Relaxed structures: TiTaNbRu3

One point defect at a time was put into TiTaNbRu3: Ta-on-Ti antisite; Ta-on-Ru antisite (next to 4 Nb, 5 Ru and 4 Ta); Nb-on-Ta antisite. The perfect cell has 24 atoms. Its lattice was held, and the atoms relaxed.

TiTaNbRu3 (P4mm), relaxed in PBEsol:
{"group": "P4mm", "cell": {"a": 3.046, "c": 9.739}, "sites": [["Nb", "1a", 0, 0, 0.3392], ["Ru", "1b", 0.5, 0.5, 0.1538], ["Ru", "1b", 0.5, 0.5, 0.5181], ["Ru", "1b", 0.5, 0.5, 0.8282], ["Ta", "1a", 0, 0, 0.9945], ["Ti", "1a", 0, 0, 0.6662]]}

TiTaNbRu3 (P4mm), relaxed in r2SCAN+SOC:
{"group": "P4mm", "cell": {"a": 3.068, "c": 9.791}, "sites": [["Nb", "1a", 0, 0, 0.3388], ["Ru", "1b", 0.5, 0.5, 0.1508], ["Ru", "1b", 0.5, 0.5, 0.5198], ["Ru", "1b", 0.5, 0.5, 0.8299], ["Ta", "1a", 0, 0, 0.9944], ["Ti", "1a", 0, 0, 0.6662]]}

A neutral Ta-on-Ti antisite in TiTaNbRu3 (P4mm), 24-atom cell, relaxed in r2SCAN:
{"group": "I4mm", "cell": {"a": 6.134, "c": 19.585}, "sites": [["Nb", "2a", 0, 0, 0.3314], ["Nb", "2a", 0, 0, 0.8317], ["Nb", "4b", 0, 0.5, 0.3312], ["Ru", "8c", 0.2475, 0.2475, 0.7398], ["Ru", "8c", 0.2492, 0.2492, 0.5847], ["Ru", "8c", 0.2494, 0.2494, 0.9251], ["Ta", "2a", 0, 0, 0.0025], ["Ta", "2a", 0, 0, 0.1672], ["Ta", "2a", 0, 0, 0.5015], ["Ta", "4b", 0, 0.5, 0.0023], ["Ti", "2a", 0, 0, 0.666], ["Ti", "4b", 0, 0.5, 0.167]]}

A neutral Ta-on-Ti antisite in TiTaNbRu3 (P4mm), 24-atom cell, relaxed in PBEsol:
{"group": "I4mm", "cell": {"a": 6.092, "c": 19.479}, "sites": [["Nb", "2a", 0, 0, 0.3312], ["Nb", "2a", 0, 0, 0.8315], ["Nb", "4b", 0, 0.5, 0.3311], ["Ru", "8c", 0.2472, 0.2472, 0.7408], ["Ru", "8c", 0.2489, 0.2489, 0.5854], ["Ru", "8c", 0.2493, 0.2493, 0.9237], ["Ta", "2a", 0, 0, 0.0026], ["Ta", "2a", 0, 0, 0.1673], ["Ta", "2a", 0, 0, 0.5014], ["Ta", "4b", 0, 0.5, 0.0022], ["Ti", "2a", 0, 0, 0.666], ["Ti", "4b", 0, 0.5, 0.167]]}

A neutral Ta-on-Ru antisite (next to 4 Nb, 5 Ru and 4 Ta) in TiTaNbRu3 (P4mm), 24-atom cell, relaxed in r2SCAN:
{"group": "I4mm", "cell": {"a": 6.134, "c": 19.585}, "sites": [["Nb", "8c", 0.2449, 0.2449, 0.0807], ["Ru", "2a", 0, 0, 0.175], ["Ru", "2a", 0, 0, 0.3366], ["Ru", "2a", 0, 0, 0.4948], ["Ru", "2a", 0, 0, 0.8348], ["Ru", "2a", 0, 0, 0.9894], ["Ru", "4b", 0, 0.5, 0.1733], ["Ru", "4b", 0, 0.5, 0.3363], ["Ru", "4b", 0, 0.5, 0.4919], ["Ta", "2a", 0, 0, 0.665], ["Ta", "8c", 0.2496, 0.2496, 0.7529], ["Ti", "8c", 0.2489, 0.2489, 0.4168]]}

A neutral Ta-on-Ru antisite (next to 4 Nb, 5 Ru and 4 Ta) in TiTaNbRu3 (P4mm), 24-atom cell, relaxed in PBEsol:
{"group": "I4mm", "cell": {"a": 6.092, "c": 19.479}, "sites": [["Nb", "8c", 0.2454, 0.2454, 0.0805], ["Ru", "2a", 0, 0, 0.1735], ["Ru", "2a", 0, 0, 0.3371], ["Ru", "2a", 0, 0, 0.4951], ["Ru", "2a", 0, 0, 0.8356], ["Ru", "2a", 0, 0, 0.9902], ["Ru", "4b", 0, 0.5, 0.1717], ["Ru", "4b", 0, 0.5, 0.337], ["Ru", "4b", 0, 0.5, 0.4924], ["Ta", "2a", 0, 0, 0.6652], ["Ta", "8c", 0.2498, 0.2498, 0.7529], ["Ti", "8c", 0.2491, 0.2491, 0.4168]]}

A neutral Nb-on-Ta antisite in TiTaNbRu3 (P4mm), 24-atom cell, relaxed in r2SCAN:
{"group": "I4mm", "cell": {"a": 6.134, "c": 19.585}, "sites": [["Nb", "2a", 0, 0, 0.0022], ["Nb", "2a", 0, 0, 0.3305], ["Nb", "2a", 0, 0, 0.8305], ["Nb", "4b", 0, 0.5, 0.3306], ["Ru", "8c", 0.2489, 0.2489, 0.4241], ["Ru", "8c", 0.2498, 0.2498, 0.5854], ["Ru", "8c", 0.2499, 0.2499, 0.2404], ["Ta", "2a", 0, 0, 0.5031], ["Ta", "4b", 0, 0.5, 0.0027], ["Ti", "2a", 0, 0, 0.1667], ["Ti", "2a", 0, 0, 0.6668], ["Ti", "4b", 0, 0.5, 0.1668]]}

A neutral Nb-on-Ta antisite in TiTaNbRu3 (P4mm), 24-atom cell, relaxed in PBEsol:
{"group": "I4mm", "cell": {"a": 6.092, "c": 19.479}, "sites": [["Nb", "2a", 0, 0, 0.0024], ["Nb", "2a", 0, 0, 0.3303], ["Nb", "2a", 0, 0, 0.8304], ["Nb", "4b", 0, 0.5, 0.3304], ["Ru", "8c", 0.249, 0.249, 0.4225], ["Ru", "8c", 0.2498, 0.2498, 0.5863], ["Ru", "8c", 0.2499, 0.2499, 0.2413], ["Ta", "2a", 0, 0, 0.503], ["Ta", "4b", 0, 0.5, 0.0027], ["Ti", "2a", 0, 0, 0.1668], ["Ti", "2a", 0, 0, 0.6668], ["Ti", "4b", 0, 0.5, 0.1668]]}

A neutral Nb-on-Ta antisite in TiTaNbRu3 (P4mm), 24-atom cell, relaxed in r2SCAN+SOC:
{"group": "I4mm", "cell": {"a": 6.135, "c": 19.582}, "sites": [["Nb", "2a", 0, 0, 0.0022], ["Nb", "2a", 0, 0, 0.3305], ["Nb", "2a", 0, 0, 0.8305], ["Nb", "4b", 0, 0.5, 0.3306], ["Ru", "8c", 0.2488, 0.2488, 0.4242], ["Ru", "8c", 0.2498, 0.2498, 0.5853], ["Ru", "8c", 0.2498, 0.2498, 0.2404], ["Ta", "2a", 0, 0, 0.5031], ["Ta", "4b", 0, 0.5, 0.0028], ["Ti", "2a", 0, 0, 0.1667], ["Ti", "2a", 0, 0, 0.6668], ["Ti", "4b", 0, 0.5, 0.1668]]}
